Relaxed structures from a DFT study of B on O's site in LiTaO3 (R3c)

They can include metastable forms and reference structures, such as a clean host or a free molecule. Learned potentials proposed many of the starting structures, and made any amorphous part.

A periodic cell (BLi38O113Ta38, charge +5), relaxed in r2SCAN:
190
Lattice="7.706 10.3812 4.6005 12.8434 -1.483 -4.6005 -5.1374 11.8642 -4.6005" pbc="T T T"
O 8.421 8.886 -7.504
O 8.647 11.665 -7.474
O 6.097 10.978 -7.225
Li 10.436 8.826 -6.907
Li 5.122 8.888 -6.768
B 6.262 12.176 -6.531
Ta 7.919 10.202 -6.296
Ta 10.235 5.982 -6.2
Ta 2.604 10.386 -6.19
Ta 10.192 14.821 -6.205
Li 10.275 3.05 -5.418
O 6.719 9.13 -5.262
O 1.957 11.936 -5.251
O 6.871 12.083 -5.317
O 12.196 2.969 -5.174
O 9.232 4.638 -5.232
O 11.863 5.705 -5.177
O 6.764 5.801 -5.235
O 4.499 7.495 -5.245
O 9.622 7.514 -5.245
O 1.58 9.068 -5.234
O 11.836 9.063 -5.222
O -0.903 10.17 -5.214
O 4.228 10.192 -5.212
O 9.376 10.256 -5.153
O 12.211 11.913 -5.235
O 4.222 13.53 -5.197
O 9.148 13.53 -5.195
O 11.859 14.597 -5.216
O 9.608 16.353 -5.221
O 11.834 17.933 -5.246
O 11.845 0.226 -5.111
Li 2.573 7.412 -4.576
Li 12.842 7.414 -4.588
Li 7.709 7.499 -4.561
Li 0.021 11.866 -4.574
Li 10.348 11.884 -4.616
Li 12.796 16.275 -4.627
Li 5.023 11.867 -4.363
Li 7.802 16.548 -4.415
Ta 10.09 -0.018 -4.224
Ta 7.596 4.561 -4.007
Ta 15.361 17.729 -3.976
Ta 12.819 4.477 -3.899
Ta 0.043 8.906 -3.891
Ta 5.149 8.909 -3.875
Ta -2.542 13.319 -3.881
Ta 2.564 13.345 -3.894
Ta 12.795 13.389 -3.918
Ta 10.294 17.821 -3.901
Ta 10.306 8.886 -3.844
Ta 7.812 13.219 -3.762
Li 12.963 1.493 -3.511
O 8.637 -0.191 -2.956
O 8.53 3.047 -2.969
O 13.85 3.128 -2.963
O 6.025 4.249 -2.954
O 6.07 13.16 -2.966
O 8.314 14.839 -2.969
O 6.177 16.436 -2.99
O 5.756 1.522 -2.913
O 3.559 3.117 -2.919
O 8.364 5.935 -2.913
O 3.206 5.976 -2.929
O 13.479 5.974 -2.918
O 1.027 7.57 -2.937
O 6.168 7.582 -2.949
O 11.282 7.551 -2.918
O -1.62 8.645 -2.933
O 3.521 8.697 -2.905
O 8.643 8.662 -2.929
O 13.756 8.679 -2.923
O 0.654 10.424 -2.918
O 5.802 10.447 -2.926
O 10.939 10.41 -2.879
O 16.035 10.434 -2.926
O 8.68 11.903 -2.861
O -1.55 11.998 -2.922
O 3.587 12.032 -2.931
O 13.804 12.021 -2.931
O 0.937 13.134 -2.93
O 11.153 13.11 -2.942
O 16.34 13.133 -2.925
O -1.949 14.854 -2.894
O 3.219 14.878 -2.917
O 13.472 14.89 -2.937
O 1.003 16.463 -2.927
O 11.273 16.463 -2.937
O 16.408 16.483 -2.945
O 3.498 17.573 -2.923
O 8.644 17.571 -2.935
O 13.762 17.622 -2.928
O 10.947 19.33 -2.928
O 11.238 4.142 -2.781
O 11.066 1.446 -2.622
Li 15.401 14.829 -2.39
Li 7.583 1.368 -2.311
Li 15.392 5.918 -2.285
Li 0.014 5.971 -2.294
Li 5.127 5.952 -2.285
Li 7.692 10.267 -2.257
Li 12.837 10.342 -2.281
Li 2.574 10.383 -2.279
Li -0.034 14.816 -2.285
Li 5.165 14.822 -2.33
Li 10.254 14.825 -2.275
Li 7.741 19.276 -2.264
Li 10.301 5.954 -2.245
Ta 9.927 3.052 -1.794
Ta 0.014 2.99 -1.682
Ta 15.29 11.884 -1.661
Ta 5.151 2.957 -1.596
Ta 2.568 7.411 -1.585
Ta 7.715 7.367 -1.587
Ta 12.843 7.407 -1.579
Ta 0.013 11.863 -1.575
Ta 5.146 11.866 -1.58
Ta 2.567 16.27 -1.612
Ta 7.701 16.334 -1.571
Ta 12.785 16.345 -1.633
Ta 5.169 20.746 -1.568
Ta 10.352 11.847 -1.532
O 14.732 13.429 -0.671
O 9.352 16.077 -0.655
O 1.948 0.046 -0.64
O 4.123 1.663 -0.617
O 6.798 2.766 -0.634
O 4.475 4.487 -0.621
O 9.601 4.473 -0.629
O 1.529 6.108 -0.626
O 6.692 6.084 -0.628
O 11.828 6.089 -0.63
O 4.213 7.191 -0.618
O 9.358 7.186 -0.617
O 14.491 7.194 -0.621
O 1.939 8.95 -0.626
O 7.074 8.938 -0.64
O 17.289 8.887 -0.607
O 12.211 8.95 -0.631
O 9.305 10.534 -0.584
O 14.422 10.544 -0.617
O 4.17 10.569 -0.583
O 1.664 11.653 -0.623
O 6.778 11.676 -0.578
O 11.966 11.678 -0.598
O 17.025 11.769 -0.607
O 4.497 13.387 -0.616
O 9.634 13.378 -0.629
O 1.555 14.999 -0.609
O 6.696 14.992 -0.637
O 11.844 15.005 -0.625
O 4.212 16.13 -0.618
O 1.899 17.835 -0.635
O 7.062 17.839 -0.633
O 4.125 19.44 -0.625
O 1.628 20.584 -0.603
O 1.56 2.757 -0.536
Li 5.127 8.874 -0.088
Li 2.539 4.446 0.004
Li 10.303 8.876 0.031
Li 15.322 8.858 0.043
Li 2.564 13.34 -0.006
Li 7.714 13.374 -0.047
Li 5.143 17.841 0.025
Li 7.674 4.471 0.07
Li 12.844 13.346 0.056
Ta 5.093 5.868 0.688
Ta 10.283 5.937 0.732
Ta 7.735 10.335 0.676
Ta 12.85 10.346 0.731
Ta 2.542 10.374 0.715
Ta 10.309 14.827 0.704
Ta 5.124 14.87 0.674
Li 5.127 11.846 1.614
O 3.482 5.709 1.697
O 5.807 7.429 1.668
O 10.933 7.443 1.687
O 13.872 9.046 1.668
O 3.588 9.062 1.672
O 8.704 9.052 1.708
O 11.201 10.145 1.67
O 6.101 10.166 1.723
O 6.116 13.521 1.686
O 8.622 14.619 1.667
O 5.765 16.318 1.747
O 8.331 11.848 1.761
Li 7.75 7.378 2.232
Li 10.304 11.824 2.323
Ta 5.161 8.783 2.91
Li 7.712 10.416 3.77

A periodic cell (BLi38O113Ta38, charge +4, atomic moments summing to 0.5 μB), relaxed in r2SCAN:
190
Lattice="7.706 10.3812 4.6005 12.8434 -1.483 -4.6005 -5.1374 11.8642 -4.6005" pbc="T T T"
O 8.408 8.866 -7.525
O 8.633 11.636 -7.488
O 6.078 10.872 -7.277
Li 10.417 8.813 -6.913
Li 5.104 8.876 -6.8
B 6.238 12.074 -6.578
Ta 7.904 10.169 -6.287
Ta 10.24 5.963 -6.215
Ta 2.585 10.375 -6.207
Ta 10.19 14.791 -6.221
Li 10.26 3.021 -5.416
O 6.859 11.971 -5.367
O 9.233 4.62 -5.262
O 9.613 7.491 -5.257
O 1.565 9.049 -5.252
O 6.72 9.081 -5.259
O 1.932 11.909 -5.252
O 12.184 2.948 -5.176
O 6.772 5.718 -5.227
O 11.866 5.695 -5.198
O 4.501 7.465 -5.247
O 11.826 9.035 -5.236
O -0.918 10.165 -5.22
O 4.215 10.166 -5.229
O 9.381 10.22 -5.176
O 12.185 11.894 -5.238
O 4.166 13.481 -5.191
O 9.181 13.502 -5.217
O 11.87 14.589 -5.243
O 9.617 16.337 -5.244
O 11.828 17.914 -5.247
Li 2.57 7.397 -4.596
Li 7.695 7.422 -4.557
Li 12.835 7.394 -4.598
Li 0.002 11.85 -4.579
Li 10.292 11.872 -4.576
Li 12.78 16.266 -4.613
Li 7.745 16.465 -4.547
Li 5.01 11.833 -4.379
Ta 10.071 -0.025 -4.236
Ta 15.358 17.709 -3.981
Ta 7.669 4.456 -3.949
Ta 12.805 4.463 -3.902
Ta 0.036 8.893 -3.902
Ta 5.137 8.884 -3.887
Ta 10.295 8.863 -3.857
Ta -2.563 13.302 -3.889
Ta 2.543 13.322 -3.898
Ta 12.781 13.377 -3.936
Ta 10.281 17.775 -3.895
Ta 7.734 13.299 -3.848
Li 12.932 1.485 -3.488
O 8.615 -0.214 -2.974
O 8.679 3.044 -2.968
O 13.855 3.114 -2.983
O 6.157 7.557 -2.957
O 8.655 11.947 -2.951
O 13.793 12.006 -2.954
O 6.037 13.125 -2.963
O 11.148 13.114 -2.954
O 8.296 14.844 -2.97
O 16.407 16.463 -2.963
O 8.616 17.547 -2.961
O 5.758 1.508 -2.932
O 3.554 3.105 -2.937
O 6.054 4.212 -2.946
O 8.364 5.923 -2.919
O 3.203 5.958 -2.942
O 13.475 5.962 -2.931
O 11.273 7.533 -2.931
O 1.018 7.555 -2.95
O -1.63 8.639 -2.947
O 8.632 8.649 -2.938
O 3.506 8.676 -2.925
O 13.741 8.666 -2.935
O 0.644 10.412 -2.929
O 5.783 10.422 -2.931
O 10.912 10.405 -2.912
O 16.024 10.414 -2.943
O -1.569 11.98 -2.935
O 3.556 12.003 -2.924
O 0.907 13.12 -2.935
O 16.331 13.13 -2.925
O -1.948 14.839 -2.917
O 3.201 14.855 -2.923
O 13.468 14.869 -2.947
O 0.994 16.446 -2.946
O 11.275 16.448 -2.936
O 6.137 16.454 -2.943
O 3.478 17.572 -2.925
O 13.763 17.596 -2.928
O 10.919 19.309 -2.939
O 11.259 4.153 -2.782
O 11.023 1.33 -2.679
Li 7.635 1.405 -2.317
Li 5.135 5.917 -2.31
Li 15.378 5.886 -2.282
Li 0.01 5.954 -2.31
Li 7.701 10.298 -2.306
Li 12.805 10.335 -2.286
Li 2.553 10.357 -2.287
Li -0.04 14.804 -2.303
Li 5.147 14.812 -2.345
Li 10.248 14.823 -2.283
Li 15.398 14.822 -2.328
Li 7.735 19.266 -2.288
Li 10.297 5.942 -2.241
Ta -0.003 2.97 -1.689
Ta 10.068 3.014 -1.654
Ta 15.274 11.861 -1.684
Ta 5.135 2.936 -1.606
Ta 2.56 7.389 -1.597
Ta 7.702 7.359 -1.598
Ta 12.841 7.396 -1.589
Ta -0.008 11.848 -1.582
Ta 10.295 11.849 -1.581
Ta 5.127 11.85 -1.595
Ta 2.551 16.259 -1.626
Ta 7.688 16.323 -1.585
Ta 12.826 16.307 -1.609
Ta 5.159 20.741 -1.583
O 1.931 0.037 -0.652
O 14.736 13.382 -0.657
O 9.342 16.074 -0.658
O 4.109 1.639 -0.633
O 6.779 2.742 -0.635
O 4.468 4.472 -0.642
O 9.601 4.455 -0.584
O 1.529 6.088 -0.646
O 6.685 6.063 -0.644
O 11.804 6.085 -0.636
O 4.207 7.181 -0.633
O 9.342 7.177 -0.62
O 14.477 7.17 -0.63
O 1.924 8.933 -0.643
O 7.057 8.919 -0.646
O 12.194 8.935 -0.644
O 17.275 8.861 -0.618
O 4.154 10.546 -0.585
O 9.263 10.527 -0.63
O 14.397 10.524 -0.641
O 1.642 11.633 -0.633
O 6.75 11.664 -0.578
O 11.916 11.654 -0.629
O 17.011 11.742 -0.64
O 4.48 13.365 -0.612
O 9.608 13.375 -0.647
O 1.544 14.979 -0.628
O 6.683 14.98 -0.646
O 11.832 14.979 -0.636
O 4.197 16.113 -0.63
O 1.884 17.82 -0.648
O 7.052 17.835 -0.639
O 4.115 19.429 -0.646
O 1.615 20.562 -0.621
O 1.55 2.741 -0.549
O 19.535 10.579 -0.539
Li 5.12 8.858 -0.073
Li 7.696 13.362 -0.073
Li 2.525 4.434 -0.01
Li 7.657 4.447 0.05
Li 15.306 8.829 0.038
Li 10.283 8.88 0.009
Li 2.544 13.318 -0.039
Li 12.833 13.33 0.035
Li 5.137 17.831 0.002
Ta 5.085 5.862 0.676
Ta 10.271 5.938 0.739
Ta 7.713 10.322 0.662
Ta 12.832 10.349 0.71
Ta 2.532 10.35 0.7
Ta 10.292 14.815 0.687
Ta 5.109 14.86 0.664
Li 5.117 11.838 1.549
O 3.478 5.695 1.673
O 5.791 7.419 1.653
O 10.93 7.451 1.677
O 3.563 9.036 1.668
O 8.693 9.044 1.691
O 13.851 9.038 1.653
O 6.079 10.146 1.699
O 11.184 10.145 1.656
O 8.321 11.838 1.74
O 6.103 13.514 1.679
O 8.615 14.605 1.663
O 5.768 16.309 1.727
Li 7.732 7.376 2.239
Li 10.29 11.82 2.307
Ta 5.139 8.771 2.91
Li 7.696 10.394 3.809

A periodic cell (BLi16O47Ta16, charge -3), relaxed in r2SCAN:
80
Lattice="5.1374 -8.8982 0 -5.1374 -8.8982 0 -5.1374 -2.9661 -9.201" pbc="T T T"
Li -7.576 -7.38 -9.196
Li 0.025 -11.871 -8.876
Ta -5.131 -14.833 -8.481
Ta -2.58 -10.367 -8.54
Ta -7.766 -10.305 -8.459
Ta -5.114 -5.905 -8.495
O -1.66 -15.103 -7.594
O -4.158 -16.155 -7.494
O -6.77 -15.02 -7.477
O -4.477 -13.301 -7.518
O -6.733 -11.702 -7.529
O -4.204 -10.553 -7.462
O -1.936 -8.86 -7.485
O -7.016 -8.841 -7.487
O -4.117 -7.251 -7.505
O -4.511 -4.399 -7.52
O -4.205 -19.459 -7.417
O -1.626 -11.574 -7.338
Li -2.506 -13.411 -7.007
Li 0.009 -8.896 -6.882
Li -5.126 -8.849 -6.89
Li -2.701 -4.367 -6.834
Ta -5.23 -11.888 -6.235
Ta -2.561 -7.389 -6.185
Ta -2.579 -16.341 -6.149
Ta -0.134 -11.789 -5.901
Li -2.677 -10.417 -5.703
O -0.965 -13.555 -5.445
O -3.578 -12.095 -5.261
O -3.56 -17.626 -5.197
O -3.21 -14.766 -5.237
O -6.135 -13.231 -5.229
O -5.795 -10.365 -5.18
O -3.612 -8.743 -5.249
O -0.953 -7.754 -5.228
O -6.071 -7.653 -5.182
O -3.207 -5.906 -5.166
O -3.429 -3.195 -5.182
Li 2.535 -10.372 -4.584
Li -5.105 -6.048 -4.605
Li 0.097 -6.095 -4.507
Ta -2.396 -13.215 -4.117
B -1.165 -11.172 -4.094
Ta -0.146 -9.264 -4.032
Ta -5.09 -8.948 -3.864
Ta -2.553 -4.404 -3.878
O -1.61 -17.956 -2.884
O -1.489 -14.581 -2.948
O -4.081 -13.567 -2.936
O 0.977 -13.511 -2.85
O -1.856 -11.675 -2.89
O -4.473 -7.361 -2.918
O 0.593 -7.376 -2.895
O -1.554 -5.741 -2.918
O -1.845 -2.908 -2.88
O -4.186 -10.235 -2.823
O 1.11 -10.175 -2.827
O -1.716 -9.025 -2.743
Li -2.625 -16.272 -2.623
Li -5.007 -11.973 -2.218
Li 0.134 -11.814 -2.183
Li -2.487 -7.331 -2.216
Ta 0.085 -5.955 -1.716
Ta -0.032 -14.826 -1.615
Ta 2.612 -10.369 -1.588
Ta -2.582 -10.233 -1.516
O -0.575 -4.357 -0.682
O -0.967 -16.142 -0.572
O -0.652 -13.279 -0.613
O -3.532 -11.696 -0.609
O 1.583 -11.694 -0.594
O -0.924 -10.558 -0.553
O -1.036 -7.177 -0.587
O -3.517 -6.085 -0.577
O 1.676 -6.127 -0.586
O -0.907 -1.615 -0.55
O 1.938 -8.879 -0.528
O -3.309 -8.789 -0.532
Li -0.041 -8.827 -0.121
Li 2.531 -4.421 -0.014

A periodic cell (BLi16O47Ta16, charge -1), relaxed in r2SCAN:
80
Lattice="5.1374 -8.8982 0 -5.1374 -8.8982 0 -5.1374 -2.9661 -9.201" pbc="T T T"
Li -5.183 -11.933 -9.193
Li -7.63 -7.4 -9.185
Li -2.577 -7.354 -9.158
Li -5.113 -3.068 -9.166
Ta -2.616 -10.564 -8.593
Ta -5.104 -14.855 -8.481
Ta -7.624 -10.393 -8.497
Ta -5.056 -6.02 -8.465
O -4.145 -19.57 -7.588
O -4.025 -16.147 -7.557
O -1.58 -11.831 -7.593
O -6.685 -15.26 -7.454
O -1.584 -15.047 -7.503
O -4.502 -13.334 -7.491
O -6.686 -11.757 -7.524
O -4.204 -10.605 -7.492
O -7.001 -8.878 -7.491
O -4.003 -7.277 -7.49
O -4.493 -4.407 -7.533
Li -4.75 -17.843 -7.223
O -1.719 -9.267 -7.15
Li -2.536 -13.399 -6.869
Li -2.583 -4.581 -6.882
Li -5.037 -8.867 -6.848
Ta -2.501 -16.292 -6.169
Ta -5.151 -11.851 -6.159
Ta -0.015 -11.826 -6.236
Ta -2.353 -7.583 -6.008
B -1.1 -9.736 -5.895
O -3.5 -17.566 -5.205
O -3.172 -14.748 -5.23
O -6.18 -13.162 -5.205
O -1.003 -13.167 -5.193
O -3.538 -12.081 -5.168
O -5.813 -10.331 -5.201
O -3.65 -8.736 -5.163
O -6.02 -7.586 -5.171
O -3.18 -5.935 -5.181
O -3.588 -3.145 -5.162
O -0.893 -7.176 -4.861
Li 2.495 -10.368 -4.558
Li -5.091 -5.928 -4.639
Li -5.001 -14.608 -4.495
Li -2.71 -10.398 -4.406
Ta -0.134 -8.917 -4.154
Ta -2.511 -13.341 -3.88
Ta -2.6 -4.523 -3.899
Ta -5.154 -8.906 -3.847
O 0.975 -10.204 -3.021
O -1.94 -2.923 -2.958
O -1.673 -17.982 -2.897
O -1.57 -14.692 -2.889
O -4.182 -13.561 -2.905
O 0.895 -13.579 -2.903
O -1.901 -11.812 -2.914
O -4.173 -10.252 -2.886
O -1.679 -9.132 -2.879
O -4.48 -7.4 -2.862
O 0.636 -7.367 -2.869
O -1.597 -5.688 -2.777
Li -2.611 -16.346 -2.48
Li 0.015 -11.827 -2.329
Li -2.529 -7.433 -2.252
Li -0.007 -3.006 -2.183
Ta 2.548 -10.463 -1.684
Ta 0.005 -14.855 -1.562
Ta -2.543 -10.345 -1.595
Ta 0.08 -6.012 -1.625
O 1.523 -11.747 -0.672
O -0.98 -1.753 -0.65
O -0.986 -16.183 -0.57
O -0.666 -13.364 -0.566
O -3.554 -11.695 -0.604
O -0.94 -10.631 -0.558
O 1.862 -8.922 -0.605
O -3.2 -8.839 -0.632
O -0.969 -7.293 -0.606
O -3.493 -6.13 -0.567
O -0.566 -4.441 -0.579
O 1.705 -6.134 -0.517

A periodic cell (BLi16O47Ta16, charge -1), relaxed in r2SCAN:
80
Lattice="5.1374 -8.8982 0 -5.1374 -8.8982 0 -5.1374 -2.9661 -9.201" pbc="T T T"
Li -5.134 -11.857 -9.163
Li 0.042 -11.866 -9.058
Li -7.645 -7.401 -9.101
Ta -7.667 -10.377 -8.488
Ta -2.575 -10.434 -8.498
Ta -5.119 -14.812 -8.442
Ta -5.136 -5.874 -8.433
O -2.054 -8.732 -7.786
O -4.181 -19.511 -7.608
O -1.573 -11.813 -7.637
Li -5.184 -17.809 -7.481
O -4.137 -16.163 -7.468
O -1.644 -15.035 -7.504
O -4.455 -13.288 -7.49
O -6.682 -11.699 -7.504
O -4.207 -10.587 -7.508
O -7.058 -8.846 -7.472
O -4.214 -7.288 -7.463
O -4.498 -4.397 -7.484
O -6.722 -15.019 -7.4
Li -2.504 -13.371 -6.833
Li -5.172 -8.928 -6.836
Li -2.634 -4.367 -6.829
Ta -2.661 -7.449 -6.292
Ta -5.127 -11.865 -6.159
Ta -2.583 -16.328 -6.122
Ta -0.11 -11.595 -6.144
B -0.822 -9.77 -5.57
O -1.034 -8.335 -5.504
O -3.211 -14.738 -5.224
O -6.13 -13.182 -5.202
O -1.041 -13.108 -5.166
O -3.532 -12.043 -5.15
O -5.792 -10.32 -5.212
O -3.632 -8.756 -5.224
O -6.036 -7.569 -5.174
O -3.131 -5.948 -5.195
O -3.505 -3.162 -5.188
O -3.421 -17.565 -5.004
Li 0.013 -14.751 -4.641
Li -7.678 -10.407 -4.606
Li -5.03 -14.678 -4.411
Li -2.692 -10.412 -4.417
Ta -2.514 -13.335 -3.883
Ta -5.145 -8.88 -3.877
Ta -2.605 -4.399 -3.917
Ta 0.078 -9.063 -3.756
O 0.548 -7.29 -3.051
O -1.65 -18.011 -2.89
O -1.565 -14.672 -2.878
O 0.909 -13.556 -2.925
O -4.212 -13.534 -2.919
O -1.925 -11.82 -2.854
O -4.127 -10.206 -2.888
O -4.461 -7.374 -2.893
O -1.597 -5.75 -2.924
O -1.882 -2.926 -2.888
O 1.002 -10.398 -2.844
O -1.623 -9.114 -2.808
Li -2.52 -7.42 -2.287
Li 2.48 -7.387 -2.302
Li -0.035 -11.949 -2.204
Li 0.035 -2.988 -2.237
Ta 0.032 -14.854 -1.588
Ta 2.628 -10.422 -1.551
Ta -0.03 -5.916 -1.621
Ta -2.568 -10.376 -1.538
O 1.911 -8.865 -0.658
O 1.635 -6.242 -0.731
O -0.948 -16.145 -0.574
O -0.589 -13.3 -0.596
O -3.544 -11.729 -0.563
O -0.912 -10.601 -0.556
O -3.216 -8.849 -0.601
O -1 -7.269 -0.628
O -3.47 -6.103 -0.593
O -0.626 -4.403 -0.611
O -0.869 -1.687 -0.612
O 1.623 -11.704 -0.537
Li -2.569 -13.462 -0.164

A periodic cell (BLi16O47Ta16, charge +3), relaxed in r2SCAN:
80
Lattice="5.1374 -8.8982 0 -5.1374 -8.8982 0 -5.1374 -2.9661 -9.201" pbc="T T T"
Li -2.643 -16.313 -9.163
Li -5.147 -11.856 -9.185
Ta -5.143 -14.803 -8.478
Ta -7.722 -10.373 -8.467
Ta -2.645 -10.323 -8.545
Ta -5.16 -5.984 -8.501
O -4.254 -10.591 -7.559
O -4.275 -19.481 -7.495
O -4.108 -16.108 -7.541
O -6.794 -15.065 -7.531
O -1.634 -14.991 -7.499
O -4.531 -13.28 -7.506
O -6.754 -11.692 -7.493
O -1.66 -11.694 -7.477
O -1.945 -8.873 -7.502
O -7.088 -8.839 -7.505
O -4.168 -7.288 -7.507
O -4.397 -4.462 -7.463
Li -5.12 -17.718 -7.117
Li -7.602 -13.394 -6.906
Li -5.193 -8.938 -6.863
Li -2.682 -13.38 -6.83
Ta -0.112 -12.003 -6.451
Ta -2.56 -16.295 -6.184
Ta -5.152 -11.833 -6.193
Ta -2.649 -7.4 -6.224
O -5.737 -10.269 -5.259
O -0.923 -7.633 -5.26
O -3.591 -17.61 -5.207
O -3.228 -14.76 -5.234
O -6.232 -13.117 -5.221
O -1.036 -13.137 -5.225
O -3.54 -12.073 -5.194
O -3.555 -8.717 -5.182
O -6.066 -7.588 -5.2
O -3.206 -5.841 -5.237
O 1.507 -11.901 -5.018
Li -5.13 -14.683 -4.701
Li -0.013 -14.787 -4.553
Li -7.487 -10.212 -4.589
B 0.636 -11.002 -4.423
Li -2.758 -10.41 -4.425
Ta -2.591 -13.361 -3.87
Ta -5.129 -8.855 -3.88
Ta -0.059 -8.673 -3.938
Ta -2.542 -4.505 -3.818
O 0.914 -10.421 -3.198
O -1.687 -18.05 -2.967
O -1.628 -9.155 -3.002
O -1.574 -14.665 -2.92
O -4.256 -13.586 -2.922
O 0.915 -13.552 -2.909
O -1.961 -11.818 -2.91
O -4.144 -10.19 -2.907
O -4.499 -7.356 -2.89
O -1.566 -5.837 -2.911
O -1.908 -2.953 -2.875
O 0.685 -7.398 -2.833
Li -5.095 -11.858 -2.383
Li -2.511 -16.345 -2.3
Li -2.606 -7.452 -2.218
Li -0.086 -11.948 -2.111
Ta -0.017 -14.813 -1.572
Ta -2.573 -10.392 -1.571
Ta 2.637 -10.405 -1.557
Ta -0.027 -5.902 -1.547
O 1.535 -11.671 -0.657
O -3.192 -8.818 -0.653
O 1.91 -8.85 -0.688
O -1.041 -16.146 -0.625
O -0.652 -13.273 -0.624
O -3.595 -11.689 -0.606
O -0.925 -10.569 -0.627
O -1.019 -7.227 -0.592
O -3.533 -6.13 -0.578
O 1.626 -6.078 -0.591
O -0.693 -4.378 -0.599
O -0.922 -1.639 -0.566
Li -5.103 -8.826 -0.287
Li -2.534 -13.294 -0.019

A periodic cell (BLi16O47Ta16, charge -2, atomic moments summing to 0.7 μB), relaxed in r2SCAN:
80
Lattice="5.1374 -8.8982 0 -5.1374 -8.8982 0 -5.1374 -2.9661 -9.201" pbc="T T T"
Li -0.01 -11.872 -8.912
Ta -5.155 -14.813 -8.486
Ta -2.585 -10.383 -8.48
Ta -5.121 -5.929 -8.516
Ta -7.769 -10.345 -8.45
O -1.666 -15.137 -7.632
O -1.918 -8.83 -7.554
O -4.177 -16.146 -7.506
O -6.784 -15 -7.495
O -4.473 -13.295 -7.531
O -6.741 -11.713 -7.53
O -4.241 -10.562 -7.511
O -7.05 -8.865 -7.483
O -4.113 -7.27 -7.548
O -4.516 -4.428 -7.527
O -4.23 -19.479 -7.411
O -1.603 -11.64 -7.426
Li -2.503 -13.422 -7.073
Li -5.15 -17.773 -6.944
Li -5.138 -8.871 -6.9
Li -2.687 -4.4 -6.838
Ta -2.605 -16.335 -6.183
Ta -5.208 -11.88 -6.226
Ta -2.574 -7.408 -6.207
Ta -0.149 -11.885 -5.936
O -1.009 -13.605 -5.534
O -3.235 -14.786 -5.259
O -3.648 -8.703 -5.261
O -0.957 -7.774 -5.261
O -3.582 -17.653 -5.227
O -6.128 -13.228 -5.239
O -3.597 -12.085 -5.214
O -5.798 -10.35 -5.198
O -6.099 -7.637 -5.195
O -3.194 -5.906 -5.199
O -3.442 -3.21 -5.2
Li -2.91 -10.341 -4.759
Li 2.535 -10.405 -4.591
Li -5.09 -6.036 -4.61
Li 0.053 -6.034 -4.532
Ta -2.385 -13.276 -4.139
B -1.058 -11.262 -4.139
Ta -0.103 -9.172 -3.987
Ta -5.168 -8.885 -3.869
Ta -2.551 -4.409 -3.893
O -1.473 -14.566 -2.971
O -4.071 -13.603 -2.956
O -1.818 -11.648 -2.959
O -1.628 -17.939 -2.864
O 0.992 -13.521 -2.859
O -4.136 -10.212 -2.942
O 0.578 -7.436 -2.914
O -4.481 -7.345 -2.925
O -1.548 -5.758 -2.948
O -1.845 -2.901 -2.906
O 1.127 -10.183 -2.845
O -1.711 -9.036 -2.815
Li -2.642 -16.274 -2.383
Li -5.017 -11.97 -2.294
Li 0.176 -11.843 -2.18
Li -2.499 -7.334 -2.236
Ta 0.075 -5.964 -1.714
Ta -0.023 -14.822 -1.592
Ta 2.61 -10.379 -1.568
Ta -2.589 -10.258 -1.54
O -3.533 -11.7 -0.661
O -0.576 -4.381 -0.71
O -0.99 -16.134 -0.601
O -0.656 -13.263 -0.631
O 1.578 -11.699 -0.605
O -0.932 -10.539 -0.584
O -3.311 -8.806 -0.568
O -1.058 -7.186 -0.606
O 1.669 -6.177 -0.631
O -3.529 -6.094 -0.565
O -0.885 -1.636 -0.582
O 1.951 -8.881 -0.547
Li -0.025 -8.807 -0.077
Li 2.531 -4.47 -0.037
Li -2.452 -4.439 -0.027

A periodic cell (BLi16O47Ta16, atomic moments summing to 0.6 μB), relaxed in r2SCAN:
80
Lattice="5.1374 -8.8982 0 -5.1374 -8.8982 0 -5.1374 -2.9661 -9.201" pbc="T T T"
Li -7.722 -16.253 -9.179
Li -7.665 -7.404 -9.189
Ta -2.62 -10.579 -8.587
Ta -5.118 -14.843 -8.47
Ta -7.639 -10.393 -8.471
Ta -5.087 -6.045 -8.453
Li -4.986 -17.838 -8.009
O -4.167 -19.53 -7.56
O -4.063 -16.178 -7.553
O -1.584 -11.834 -7.588
O -4.476 -4.401 -7.559
O -6.705 -15.232 -7.453
O -1.593 -15.062 -7.481
O -4.499 -13.329 -7.481
O -6.686 -11.754 -7.513
O -4.189 -10.59 -7.468
O -7.005 -8.882 -7.476
O -4.013 -7.271 -7.479
O -1.633 -9.236 -7.134
Li -2.556 -13.416 -6.864
Li -2.557 -4.588 -6.882
Li -5.05 -8.859 -6.831
Ta 0.024 -11.906 -6.269
Ta -2.57 -16.336 -6.167
Ta -5.15 -11.851 -6.16
Ta -2.356 -7.553 -5.998
B -1.055 -9.732 -5.922
O -3.525 -17.598 -5.152
O -3.166 -14.757 -5.225
O -6.173 -13.161 -5.193
O -0.998 -13.137 -5.191
O -3.53 -12.074 -5.161
O -5.812 -10.338 -5.189
O -3.636 -8.739 -5.166
O -6.059 -7.611 -5.169
O -3.191 -5.935 -5.172
O -3.561 -3.159 -5.178
O -0.867 -7.172 -4.897
Li -5.124 -5.942 -4.695
Li 2.489 -10.389 -4.562
Li -5.003 -14.604 -4.49
Li -2.754 -10.375 -4.395
Ta -0.102 -8.868 -4.05
Ta -2.541 -13.331 -3.88
Ta -5.171 -8.902 -3.863
Ta -2.587 -4.522 -3.896
O 0.962 -10.201 -2.987
O -1.664 -17.986 -2.871
O -1.577 -14.689 -2.896
O -4.189 -13.565 -2.895
O 0.896 -13.555 -2.894
O -1.902 -11.814 -2.909
O -4.161 -10.243 -2.892
O -1.671 -9.138 -2.892
O -4.478 -7.399 -2.864
O 0.635 -7.363 -2.855
O -1.945 -2.921 -2.946
O -1.598 -5.696 -2.775
Li -2.614 -16.347 -2.487
Li 0.007 -11.812 -2.313
Li -2.536 -7.442 -2.232
Li -0.016 -2.99 -2.191
Ta 2.555 -10.47 -1.663
Ta -0.001 -14.847 -1.626
Ta -2.573 -10.367 -1.575
Ta 0.061 -6.002 -1.591
O 1.523 -11.74 -0.65
O -3.57 -11.71 -0.61
O -0.95 -10.642 -0.561
O 1.86 -8.908 -0.605
O -3.196 -8.847 -0.618
O -0.988 -7.287 -0.601
O -0.591 -4.438 -0.573
O -0.978 -1.756 -0.635
O -0.98 -16.139 -0.527
O -0.65 -13.397 -0.521
O -3.539 -6.137 -0.526
O 1.686 -6.129 -0.502
Li -0.062 -8.967 -0.009
Li 0.018 -0.106 -0.008
